Relaxed structures: NaBiF6

One point defect at a time was put into NaBiF6: F vacancy; Na vacancy; F interstitial. The perfect cell has 32 atoms. Its lattice was held, and the atoms relaxed.

NaBiF6 (R-3), relaxed in r2SCAN:
{"group": "R-3", "cell": {"a": 5.31, "c": 15.367}, "sites": [["Bi", "3b", 0, 0, 0.5], ["F", "18f", 0.0117, 0.6995, 0.5761], ["Na", "3a", 0, 0, 0]]}

NaBiF6 (R-3), relaxed in PBEsol (doubtful: it relaxed to a cell whose proportions differ from the given one's by over 8%):
{"group": "R-3", "cell": {"a": 5.698, "c": 15.091}, "sites": [["Bi", "3b", 0, 0, 0.5], ["F", "18f", 0.0253, 0.6211, 0.2437], ["Na", "3a", 0, 0, 0]]}

A neutral F vacancy in NaBiF6 (R-3), 32-atom cell, spin-polarized, relaxed in r2SCAN:
31
Lattice="0 -6.1311 -5.1224 -5.3097 3.0655 -5.1224 5.3097 3.0655 -5.1224" pbc="T T T"
F 0.88 1.671 -11.654
F 0.997 -1.616 -11.596
F -1.883 -0.096 -11.63
Na -2.622 1.511 -10.177
F -0.666 1.443 -9.033
F -0.711 -1.458 -8.875
F 4.511 -1.504 -8.858
F -3.744 0.027 -8.883
F -1.052 4.652 -8.855
F -3.524 -3.288 -8.825
F 1.774 -3.182 -8.812
F 1.92 3.092 -8.83
Bi 2.64 -4.588 -7.671
Bi 5.267 -0.053 -7.703
Bi 0.144 0.048 -7.706
Bi 2.631 4.54 -7.63
F 3.605 -0.133 -6.587
F -1.56 0.161 -6.644
F 1.02 -4.661 -6.491
F -4.609 1.393 -6.537
F 0.92 1.546 -6.479
F -1.817 3.212 -6.518
F 3.503 3.18 -6.452
F -1.96 -3.205 -6.441
F 0.82 -1.386 -6.345
Na -2.487 -1.292 -5.341
Na -5.286 3.026 -5.12
Na -0.057 3.004 -5.093
F -0.991 -1.772 -3.727
F 1.864 0.111 -3.715
F -1.041 1.534 -3.656

A neutral F vacancy in NaBiF6 (R-3), 32-atom cell, spin-polarized, relaxed in PBEsol (doubtful: it relaxed to a cell whose proportions differ from the given one's by over 8%):
31
Lattice="0 -6.58 -5.0305 -5.6985 3.29 -5.0305 5.6985 3.29 -5.0305" pbc="T T T"
Bi 2.81 -1.673 -12.529
F 1.168 -1.862 -11.391
F -2.205 -0.175 -11.378
F 0.996 2.016 -11.425
Na -0.014 6.533 -10.055
Na -2.806 1.616 -10.023
F -0.806 1.383 -8.919
F -3.868 -3.691 -8.708
F 1.852 -3.657 -8.656
F 5.048 -1.583 -8.706
F -0.544 -1.541 -8.735
F -4.138 0.205 -8.747
F 2.249 3.364 -8.674
F -1.223 5.119 -8.689
Bi 5.643 -0.027 -7.582
Bi 0.056 0.067 -7.535
Bi -2.843 4.897 -7.513
F 4.002 -0.251 -6.446
F -1.646 0.016 -6.448
F -5.162 1.521 -6.447
F 0.799 1.664 -6.403
F -1.844 3.58 -6.366
F 1.231 -5.202 -6.344
F -2.34 -3.421 -6.313
F 1.039 -1.285 -6.274
F 3.801 3.634 -6.303
Na -2.726 -1.429 -5.238
Na -0.009 3.247 -4.984
F -1.134 -2.08 -3.724
F 2.222 0.096 -3.649
F -1.232 1.847 -3.58

A neutral Na vacancy in NaBiF6 (R-3), 32-atom cell, spin-polarized, relaxed in r2SCAN:
{"group": "R-3", "cell": {"a": 10.619, "c": 15.367}, "sites": [["Bi", "3b", 0, 0, 0.5], ["Bi", "9d", 0, 0.5, 0.5], ["F", "18f", 0.0031, 0.3479, 0.4236], ["F", "18f", 0.0067, 0.8502, 0.424], ["F", "18f", 0.0114, 0.1759, 0.9057], ["F", "18f", 0.0124, 0.8275, 0.7551], ["Na", "9e", 0, 0.5, 0]]}

A neutral Na vacancy in NaBiF6 (R-3), 32-atom cell, spin-polarized, relaxed in PBEsol (doubtful: it relaxed to a cell whose proportions differ from the given one's by over 8%):
{"group": "R-3", "cell": {"a": 11.397, "c": 15.091}, "sites": [["Bi", "3b", 0, 0, 0.5], ["Bi", "9d", 0, 0.5, 0.5], ["F", "18f", 0.0127, 0.8112, 0.7556], ["F", "18f", 0.0135, 0.3127, 0.7552], ["F", "18f", 0.0232, 0.869, 0.423], ["F", "18f", 0.0317, 0.1805, 0.9082], ["Na", "9e", 0, 0.5, 0]]}

A neutral F interstitial in NaBiF6 (R-3), 32-atom cell, spin-polarized, relaxed in r2SCAN:
33
Lattice="0 -6.1311 -5.1224 -5.3097 3.0655 -5.1224 5.3097 3.0655 -5.1224" pbc="T T T"
F 0.947 1.674 -11.758
F 1.035 -1.519 -11.702
F -1.911 -0.152 -11.638
Na -0.009 -2.991 -10.313
Na -2.585 1.492 -10.25
F -4.124 -0.389 -9.617
F -3.499 -3.162 -8.912
F 1.818 -3.151 -8.915
F -0.689 -1.332 -8.862
F 1.747 0.128 -8.927
F -0.726 1.45 -8.893
F 1.935 3.205 -8.91
F -0.99 4.722 -8.888
F 4.381 -1.425 -8.724
F -3.286 0.591 -8.185
Bi -2.642 -4.54 -7.74
Bi 0.153 0.084 -7.716
F 0.969 -4.717 -6.709
F -1.862 -3.111 -6.568
F 1.011 -1.332 -6.596
F 0.917 1.546 -6.581
F -1.821 3.204 -6.631
F 3.521 3.285 -6.559
F 3.67 -0.074 -6.525
F -1.392 0.031 -6.436
F -4.755 1.406 -6.338
Na -2.557 -1.448 -5.19
Na -0.034 -5.989 -5.113
F 1.928 0.178 -3.918
F -1.021 1.662 -3.793
F -0.745 -1.63 -3.75
Bi 2.656 1.554 -2.662
Bi -0.003 -3.045 -2.557

A neutral F interstitial in NaBiF6 (R-3), 32-atom cell, spin-polarized, relaxed in PBEsol (doubtful: it relaxed to a cell whose proportions differ from the given one's by over 8%):
33
Lattice="0 -6.58 -5.0305 -5.6985 3.29 -5.0305 5.6985 3.29 -5.0305" pbc="T T T"
F 1.254 -1.814 -11.504
F 1.094 1.984 -11.535
F -2.236 -0.129 -11.348
Na 0.053 -3.237 -10.133
Na -2.787 1.693 -10.071
F -4.351 -0.439 -9.273
F -3.823 -3.587 -8.8
F -0.517 -1.466 -8.762
F 1.739 0.277 -8.767
F -0.891 1.339 -8.774
F 2.291 3.459 -8.792
F 1.89 -3.519 -8.704
F -1.154 5.28 -8.67
F 4.895 -1.532 -8.63
F -3.768 0.96 -8.02
Bi -2.816 -4.876 -7.632
Bi 2.88 -4.865 -7.583
Bi 0.115 0.05 -7.601
F 1.207 -5.188 -6.504
F -2.196 -3.356 -6.469
F 4.043 -0.254 -6.469
F -1.841 3.654 -6.455
F 3.883 3.705 -6.458
F 1.107 -1.251 -6.433
F -1.5 -0.179 -6.422
F 0.722 1.582 -6.447
F -5.351 1.435 -6.191
Na -2.751 -1.59 -5.098
Na -0.02 -6.479 -5.043
F -0.845 -1.958 -3.768
F 2.303 0.277 -3.833
F -1.187 1.932 -3.759
Bi 0.012 -3.294 -2.545
